Relaxed structures: NbWS2Se2

In NbWS2Se2, one S atom in 8 was replaced by F or Sb. All runs used one cell of 24 atoms, in which the atoms and the lattice relaxed.

F substituting for S in NbWS2Se2 (P-6m2), 1 in 8, relaxed in r2SCAN+D3(BJ) (VASP):
{"group": "P3m1", "cell": {"a": 6.579, "c": 12.574}, "sites": [["F", "1a", 0, 0, 0.097], ["Nb", "1b", "1/3", "2/3", 0.0008], ["Nb", "3d", 0.3417, 0.1709, 0.001], ["S", "1a", 0, 0, 0.8799], ["S", "3d", 0.0017, 0.5009, 0.1267], ["S", "3d", 0.5019, 0.0038, 0.8765], ["Se", "1b", "1/3", "2/3", 0.3682], ["Se", "1b", "1/3", "2/3", 0.6334], ["Se", "3d", 0.3329, 0.1665, 0.3681], ["Se", "3d", 0.3334, 0.1667, 0.6335], ["W", "1a", 0, 0, 0.501], ["W", "3d", 0.5001, 0.0001, 0.5008]]}

F substituting for S in NbWS2Se2 (P-6m2), 1 in 8, relaxed in PBE+D3(BJ) (VASP):
{"group": "P3m1", "cell": {"a": 6.536, "c": 12.316}, "sites": [["F", "1a", 0, 0, 0.101], ["Nb", "1b", "1/3", "2/3", 0.0005], ["Nb", "3d", 0.3405, 0.1703, 0.001], ["S", "1a", 0, 0, 0.8762], ["S", "3d", 0.0016, 0.5008, 0.1299], ["S", "3d", 0.5021, 0.0041, 0.8729], ["Se", "1b", "1/3", "2/3", 0.3637], ["Se", "1b", "1/3", "2/3", 0.6381], ["Se", "3d", 0.333, 0.1665, 0.3635], ["Se", "3d", 0.3333, "1/6", 0.6382], ["W", "1a", 0, 0, 0.5011], ["W", "3d", 0.5001, 0.0002, 0.5009]]}

Sb substituting for S in NbWS2Se2 (P-6m2), 1 in 8, relaxed in r2SCAN+D3(BJ) (VASP):
{"group": "P3m1", "cell": {"a": 6.61, "c": 12.932}, "sites": [["Nb", "1b", "1/3", "2/3", 0.9923], ["Nb", "3d", 0.3264, 0.1632, 0.9888], ["S", "1a", 0, 0, 0.8693], ["S", "3d", 0.0017, 0.5009, 0.1125], ["S", "3d", 0.5021, 0.0041, 0.8715], ["Sb", "1a", 0, 0, 0.1589], ["Se", "1b", "1/3", "2/3", 0.3757], ["Se", "1b", "1/3", "2/3", 0.6341], ["Se", "3d", 0.3328, 0.1664, 0.6336], ["Se", "3d", 0.3347, 0.1674, 0.3768], ["W", "1a", 0, 0, 0.5046], ["W", "3d", 0.001, 0.5005, 0.5053]]}

Sb substituting for S in NbWS2Se2 (P-6m2), 1 in 8, relaxed in PBE+D3(BJ) (VASP):
{"group": "P3m1", "cell": {"a": 6.545, "c": 12.656}, "sites": [["Nb", "1b", "1/3", "2/3", 0.993], ["Nb", "3d", 0.3289, 0.1644, 0.9887], ["S", "1a", 0, 0, 0.8656], ["S", "3d", 0.0019, 0.501, 0.1175], ["S", "3d", 0.5017, 0.0035, 0.8676], ["Sb", "1a", 0, 0, 0.1645], ["Se", "1b", "1/3", "2/3", 0.3698], ["Se", "1b", "1/3", "2/3", 0.6388], ["Se", "3d", 0.3328, 0.1664, 0.638], ["Se", "3d", 0.3352, 0.1676, 0.3714], ["W", "1a", 0, 0, 0.504], ["W", "3d", 0.0017, 0.5008, 0.5049]]}
